Relaxed structures: HgZn3S4

In HgZn3S4, one S atom in 16 (site 5 of 8) was replaced by Cl, As or Te. All runs used one cell of 32 atoms, in which the atoms and the lattice relaxed.

HgZn3S4 (Pm), relaxed in r2SCAN+rVV10:
{"group": "Pm", "cell": {"a": 6.722, "b": 3.858, "c": 12.809, "beta": 90.3}, "sites": [["Hg", "1b", 0.1657, 0.5, 0.7427], ["Hg", "1b", 0.8184, 0.5, 0.4924], ["S", "1a", 0.3417, 0, 0.3093], ["S", "1a", 0.3465, 0, 0.828], ["S", "1a", 0.6427, 0, 0.5786], ["S", "1a", 0.6682, 0, 0.0618], ["S", "1b", 0.1667, 0.5, 0.0651], ["S", "1b", 0.1811, 0.5, 0.5485], ["S", "1b", 0.8197, 0.5, 0.8206], ["S", "1b", 0.8371, 0.5, 0.2971], ["Zn", "1a", 0.3337, 0, 0.0077], ["Zn", "1a", 0.3388, 0, 0.4929], ["Zn", "1a", 0.6621, 0, 0.7614], ["Zn", "1a", 0.6681, 0, 0.2427], ["Zn", "1b", 0.1746, 0.5, 0.2479], ["Zn", "1b", 0.8346, 0.5, 0.0032]]}

HgZn3S4 (Pm), relaxed in HSEsol:
{"group": "Pm", "cell": {"a": 6.713, "b": 3.859, "c": 12.737, "beta": 90.16}, "sites": [["Hg", "1a", 0.1663, 0, 0.7461], ["Hg", "1a", 0.824, 0, 0.4942], ["S", "1a", 0.1662, 0, 0.0642], ["S", "1a", 0.1818, 0, 0.551], ["S", "1a", 0.8199, 0, 0.8192], ["S", "1a", 0.8351, 0, 0.2985], ["S", "1b", 0.3388, 0.5, 0.3089], ["S", "1b", 0.3471, 0.5, 0.8264], ["S", "1b", 0.6454, 0.5, 0.5754], ["S", "1b", 0.668, 0.5, 0.0617], ["Zn", "1a", 0.172, 0, 0.2479], ["Zn", "1a", 0.8336, 0, 0.003], ["Zn", "1b", 0.3339, 0.5, 0.0074], ["Zn", "1b", 0.3379, 0.5, 0.4933], ["Zn", "1b", 0.6633, 0.5, 0.759], ["Zn", "1b", 0.6669, 0.5, 0.2438]]}

HgZn3S4 (Pm), relaxed in HSE06:
{"group": "Pm", "cell": {"a": 6.794, "b": 3.906, "c": 12.876, "beta": 90.16}, "sites": [["Hg", "1a", 0.166, 0, 0.7467], ["Hg", "1a", 0.8247, 0, 0.4946], ["S", "1a", 0.1663, 0, 0.064], ["S", "1a", 0.1821, 0, 0.5512], ["S", "1a", 0.8195, 0, 0.8191], ["S", "1a", 0.8351, 0, 0.2986], ["S", "1b", 0.3386, 0.5, 0.3088], ["S", "1b", 0.347, 0.5, 0.8261], ["S", "1b", 0.6458, 0.5, 0.575], ["S", "1b", 0.6679, 0.5, 0.0618], ["Zn", "1a", 0.1718, 0, 0.2478], ["Zn", "1a", 0.8334, 0, 0.003], ["Zn", "1b", 0.3341, 0.5, 0.0072], ["Zn", "1b", 0.3379, 0.5, 0.4935], ["Zn", "1b", 0.6628, 0.5, 0.7589], ["Zn", "1b", 0.667, 0.5, 0.2439]]}

Cl substituting for S (site 5 of 8) in HgZn3S4 (Pm), 1 in 16, relaxed in r2SCAN:
32
Lattice="0 7.7756 0 -6.7748 3.8878 -0.0624 0.1192 -3.8878 12.9568" pbc="T T T"
Cl -1.602 7.776 2.087
S -4.471 2.016 2.179
S -4.471 5.76 2.179
S -1.127 3.888 2.313
Zn -2.41 2.149 3.122
Zn -2.41 5.626 3.122
Hg -5.461 7.776 3.309
Hg -5.879 3.888 3.434
S -2.316 1.919 5.441
S -2.316 5.856 5.441
S -5.447 7.776 5.82
S -5.291 3.888 5.992
Hg -0.971 0 6.445
Zn -4.344 1.892 6.608
Hg -1.142 3.888 6.553
Zn -4.344 5.884 6.608
S -0.98 0 9.04
S -4.345 1.919 8.965
S -4.345 5.856 8.965
S -1.003 3.888 9.094
Zn -5.489 3.888 9.672
Zn -5.497 7.776 9.725
Zn -2.125 1.91 9.763
Zn -2.125 5.866 9.763
S -5.527 3.888 12.049
S -2.148 -1.905 12.102
S -5.548 0 12.084
S -2.148 1.905 12.102
Zn -1.056 3.888 12.639
Zn -4.405 1.961 12.83
Zn -4.405 5.814 12.83
Zn -0.986 0 12.908

Cl substituting for S (site 5 of 8) in HgZn3S4 (Pm), 1 in 16, relaxed in PBEsol:
32
Lattice="0 7.7339 0 -6.7274 3.8669 -0.0268 0.0508 -3.8669 12.8913" pbc="T T T"
S -4.41 1.899 2.165
S -4.41 5.835 2.165
Cl -1.34 7.734 2.202
S -1.154 3.867 2.297
Zn -2.364 2.087 3.122
Zn -2.364 5.647 3.122
Hg -5.468 3.867 3.389
Hg -5.551 7.734 3.375
S -2.373 1.926 5.427
S -2.373 5.808 5.427
S -5.469 7.734 5.84
S -5.438 3.867 5.901
Hg -1.148 0 6.508
Hg -1.189 3.867 6.542
Zn -4.399 1.921 6.566
Zn -4.399 5.813 6.566
S -4.389 1.924 8.919
S -4.389 5.81 8.919
S -1.059 0 9.038
S -1.063 3.867 9.07
Zn -5.52 3.867 9.646
Zn -2.186 1.919 9.736
Zn -2.186 5.814 9.736
Zn -5.519 7.734 9.681
S -5.554 0 12.039
S -5.562 3.867 12.003
S -2.193 -1.909 12.071
S -2.193 1.909 12.071
Zn -1.089 3.867 12.614
Zn -1.047 0 12.837
Zn -4.439 1.953 12.756
Zn -4.439 5.781 12.756

Cl substituting for S (site 5 of 8) in HgZn3S4 (Pm), 1 in 16, relaxed in r2SCAN+rVV10:
32
Lattice="0 7.7357 0 -6.739 3.8679 -0.0731 0.1395 -3.8679 12.8962" pbc="T T T"
Cl -1.637 7.736 2.062
S -4.467 2.027 2.171
S -4.467 5.709 2.171
S -1.107 3.868 2.302
Zn -2.403 2.147 3.102
Zn -2.403 5.589 3.102
Hg -5.415 7.736 3.295
Hg -5.912 3.868 3.418
S -2.278 1.894 5.406
S -2.278 5.842 5.406
S -5.417 7.736 5.793
S -5.195 3.868 5.941
Hg -0.9 0 6.391
Hg -1.149 3.868 6.524
Zn -4.293 1.866 6.575
Zn -4.293 5.869 6.575
S -4.301 1.907 8.918
S -4.301 5.829 8.918
S -0.947 0 8.979
S -0.98 3.868 9.049
Zn -5.437 3.868 9.616
Zn -2.091 1.894 9.711
Zn -2.091 5.842 9.711
Zn -5.451 7.736 9.673
S -2.122 -1.889 12.041
S -5.505 0 12.022
S -2.122 1.889 12.041
S -5.476 3.868 11.984
Zn -1.04 3.868 12.574
Zn -4.367 1.949 12.769
Zn -4.367 5.787 12.769
Zn -0.959 0 12.85

As substituting for S (site 5 of 8) in HgZn3S4 (Pm), 1 in 16, spin-polarized, relaxed in r2SCAN:
32
Lattice="0 7.785 0 -6.7281 3.8925 -0.0199 0.0376 -3.8925 12.9477" pbc="T T T"
S -4.379 1.99 2.233
S -4.379 5.795 2.233
S -1.196 3.893 2.321
As -1.327 7.785 2.256
Zn -2.264 2.016 3.178
Zn -2.264 5.769 3.178
Hg -5.772 3.893 3.299
Hg -5.563 7.785 3.262
S -2.365 1.971 5.514
S -2.365 5.814 5.514
S -5.427 3.893 5.811
S -5.455 7.785 5.792
Hg -1.136 0 6.521
Zn -4.428 1.938 6.576
Hg -1.137 3.893 6.615
Zn -4.428 5.847 6.576
S -4.427 1.947 8.931
S -4.427 5.838 8.931
S -1.068 0 9.061
S -1.079 3.893 9.12
Zn -5.537 3.893 9.744
Zn -5.523 7.785 9.731
Zn -2.216 1.924 9.769
Zn -2.216 5.861 9.769
S -2.203 -1.924 12.089
S -5.55 0 12.074
S -2.203 1.924 12.089
S -5.561 3.893 12.108
Zn -4.431 1.939 12.843
Zn -1.085 3.893 12.814
Zn -4.431 5.846 12.843
Zn -1.09 0 12.893

As substituting for S (site 5 of 8) in HgZn3S4 (Pm), 1 in 16, spin-polarized, relaxed in PBEsol:
32
Lattice="0 7.7371 0 -6.6771 3.8685 -0.0142 0.0266 -3.8685 12.8542" pbc="T T T"
S -4.344 1.974 2.224
S -4.344 5.763 2.224
As -1.322 7.737 2.243
S -1.187 3.869 2.31
Zn -2.243 2.005 3.173
Zn -2.243 5.732 3.173
Hg -5.522 7.737 3.231
Hg -5.709 3.869 3.262
S -2.351 1.962 5.489
S -2.351 5.775 5.489
S -5.418 7.737 5.743
S -5.394 3.869 5.759
Hg -1.127 0 6.468
Zn -4.407 1.928 6.534
Zn -4.407 5.809 6.534
Hg -1.121 3.869 6.567
S -4.411 1.936 8.872
S -4.411 5.801 8.872
S -1.074 0 8.988
S -1.085 3.869 9.054
Zn -2.212 1.911 9.694
Zn -5.51 3.869 9.678
Zn -2.212 5.826 9.694
Zn -5.494 7.737 9.666
S -2.195 -1.912 12.004
S -5.517 0 11.995
S -2.195 1.912 12.004
S -5.53 3.869 12.028
Zn -1.088 3.869 12.718
Zn -1.093 0 12.804
Zn -4.407 1.928 12.754
Zn -4.407 5.809 12.754

As substituting for S (site 5 of 8) in HgZn3S4 (Pm), 1 in 16, spin-polarized, relaxed in r2SCAN+rVV10:
32
Lattice="0 7.7286 0 -6.7063 3.8643 -0.0217 0.041 -3.8643 12.9067" pbc="T T T"
S -4.37 1.987 2.223
S -4.37 5.742 2.223
As -1.331 7.729 2.24
S -1.179 3.864 2.312
Zn -2.267 2.007 3.166
Zn -2.267 5.721 3.166
Hg -5.78 3.864 3.304
Hg -5.529 7.729 3.255
S -2.358 1.956 5.489
S -2.358 5.773 5.489
S -5.406 3.864 5.795
S -5.444 7.729 5.772
Hg -1.127 0 6.506
Zn -4.409 1.921 6.555
Hg -1.138 3.864 6.601
Zn -4.409 5.808 6.555
S -4.402 1.933 8.899
S -4.402 5.795 8.899
S -1.053 0 9.031
S -1.065 3.864 9.093
Zn -2.204 1.909 9.738
Zn -5.51 3.864 9.712
Zn -2.204 5.82 9.738
Zn -5.496 7.729 9.697
S -5.53 0 12.029
S -2.195 -1.909 12.05
S -2.195 1.909 12.05
S -5.541 3.864 12.067
Zn -4.415 1.925 12.804
Zn -1.074 3.864 12.766
Zn -4.415 5.804 12.804
Zn -1.081 0 12.854

Te substituting for S (site 5 of 8) in HgZn3S4 (Pm), 1 in 16, relaxed in r2SCAN:
32
Lattice="0 7.8302 0 -6.8081 3.9151 -0.0052 0.0097 -3.9151 12.9495" pbc="T T T"
S -4.451 1.966 2.218
S -4.451 5.864 2.218
Te -1.214 0 2.32
S -1.228 3.915 2.326
Zn -2.379 2.103 3.192
Zn -2.379 5.727 3.192
Hg -5.655 7.83 3.28
Hg -5.556 3.915 3.422
S -2.45 1.998 5.536
S -2.45 5.832 5.536
S -5.555 7.83 5.819
S -5.543 3.915 5.912
Hg -1.212 0 6.479
Zn -4.512 1.943 6.607
Hg -1.17 3.915 6.609
Zn -4.512 5.887 6.607
S -1.105 0 9.047
S -4.497 1.96 8.958
S -4.497 5.87 8.958
S -1.109 3.915 9.126
Zn -5.639 3.915 9.747
Zn -5.605 7.83 9.721
Zn -2.259 1.928 9.76
Zn -2.259 5.902 9.76
S -2.258 -1.933 12.089
S -5.619 0 12.06
S -2.258 1.933 12.089
S -5.667 3.915 12.116
Zn -1.097 3.915 12.673
Zn -4.513 1.958 12.839
Zn -4.513 5.873 12.839
Zn -1.13 0 12.9

Te substituting for S (site 5 of 8) in HgZn3S4 (Pm), 1 in 16, relaxed in PBEsol:
32
Lattice="0 7.7811 0 -6.759 3.8905 -0.0027 0.005 -3.8905 12.8514" pbc="T T T"
S -4.421 1.949 2.207
S -4.421 5.832 2.207
Te -1.212 0 2.303
S -1.214 3.891 2.313
Zn -2.361 2.094 3.179
Zn -2.361 5.687 3.179
Hg -5.617 7.781 3.257
Hg -5.508 3.891 3.382
S -2.427 1.984 5.504
S -2.427 5.797 5.504
S -5.518 7.781 5.772
S -5.501 3.891 5.856
Hg -1.193 0 6.425
Zn -4.483 1.931 6.558
Hg -1.157 3.891 6.558
Zn -4.483 5.85 6.558
S -4.474 1.949 8.893
S -4.474 5.832 8.893
S -1.104 0 8.971
S -1.109 3.891 9.058
Zn -5.573 7.781 9.648
Zn -2.25 1.915 9.682
Zn -5.607 3.891 9.674
Zn -2.25 5.866 9.682
S -2.247 -1.92 12
S -5.584 0 11.975
S -2.247 1.92 12
S -5.632 3.891 12.028
Zn -1.096 3.891 12.576
Zn -4.486 1.946 12.742
Zn -4.486 5.835 12.742
Zn -1.127 0 12.805

Te substituting for S (site 5 of 8) in HgZn3S4 (Pm), 1 in 16, relaxed in r2SCAN+rVV10:
32
Lattice="0 7.7886 0 -6.7733 3.8943 -0.0064 0.0121 -3.8943 12.9057" pbc="T T T"
S -4.432 1.956 2.206
S -4.432 5.833 2.206
Te -1.198 0 2.31
S -1.217 3.894 2.315
Zn -2.367 2.092 3.175
Zn -2.367 5.697 3.175
Hg -5.626 7.789 3.279
Hg -5.518 3.894 3.426
S -2.44 1.989 5.509
S -2.44 5.799 5.509
S -5.531 7.789 5.801
S -5.518 3.894 5.901
Hg -1.215 0 6.456
Zn -4.488 1.931 6.586
Hg -1.171 3.894 6.593
Zn -4.488 5.858 6.586
S -4.469 1.95 8.926
S -4.469 5.839 8.926
S -1.095 0 9.012
S -1.099 3.894 9.097
Zn -2.243 1.917 9.728
Zn -5.606 3.894 9.712
Zn -2.243 5.872 9.728
Zn -5.571 7.789 9.685
S -2.244 -1.922 12.048
S -5.587 0 12.015
S -2.244 1.922 12.048
S -5.636 3.894 12.071
Zn -1.088 3.894 12.63
Zn -4.489 1.947 12.793
Zn -4.489 5.841 12.793
Zn -1.12 0 12.859

Te substituting for S (site 5 of 8) in HgZn3S4 (Pm), 1 in 16, relaxed in HSEsol:
32
Lattice="0 7.7882 0 -6.7614 3.8941 0.0001 -0.0004 -3.8941 12.8353" pbc="T T T"
S -4.421 1.948 2.222
S -4.421 5.84 2.222
Te -1.211 0 2.305
S -1.213 3.894 2.32
Zn -2.355 2.091 3.189
Zn -2.355 5.697 3.189
Hg -5.62 7.788 3.241
Hg -5.512 3.894 3.356
S -2.418 1.983 5.518
S -2.418 5.805 5.518
S -5.511 3.894 5.829
S -5.526 7.788 5.754
Hg -1.185 0 6.417
Zn -4.492 1.935 6.544
Hg -1.15 3.894 6.54
Zn -4.492 5.853 6.544
S -4.487 1.951 8.882
S -4.487 5.838 8.882
S -1.113 0 8.954
S -1.118 3.894 9.034
Zn -5.586 7.788 9.638
Zn -2.259 1.919 9.666
Zn -5.618 3.894 9.664
Zn -2.259 5.869 9.666
S -2.254 -1.921 11.985
S -5.593 0 11.967
S -2.254 1.921 11.985
S -5.639 3.894 12.02
Zn -1.106 3.894 12.56
Zn -4.493 1.947 12.735
Zn -4.493 5.841 12.735
Zn -1.133 0 12.79

Te substituting for S (site 5 of 8) in HgZn3S4 (Pm), 1 in 16, relaxed in HSE06:
32
Lattice="0 7.8839 0 -6.8444 3.942 -0.0002 0.0003 -3.942 12.9767" pbc="T T T"
S -4.475 1.975 2.252
S -1.23 3.942 2.349
S -4.475 5.909 2.252
Te -1.235 7.884 2.332
Zn -2.385 2.118 3.226
Zn -2.385 5.766 3.226
Hg -5.688 7.884 3.269
Hg -5.596 3.942 3.381
S -2.444 2.007 5.585
S -2.444 5.877 5.585
S -5.591 7.884 5.816
S -5.577 3.942 5.887
Hg -1.193 0 6.484
Zn -4.546 1.96 6.614
Hg -1.157 3.942 6.606
Zn -4.546 5.924 6.614
S -4.542 1.974 8.98
S -4.542 5.91 8.98
S -1.127 0 9.054
S -1.131 3.942 9.13
Zn -5.654 7.884 9.745
Zn -2.285 1.943 9.772
Zn -5.688 3.942 9.771
Zn -2.285 5.941 9.772
S -2.281 -1.946 12.117
S -5.661 0 12.1
S -2.281 1.946 12.117
S -5.706 3.942 12.155
Zn -1.118 3.942 12.699
Zn -1.147 0 12.929
Zn -4.546 1.971 12.878
Zn -4.546 5.913 12.878
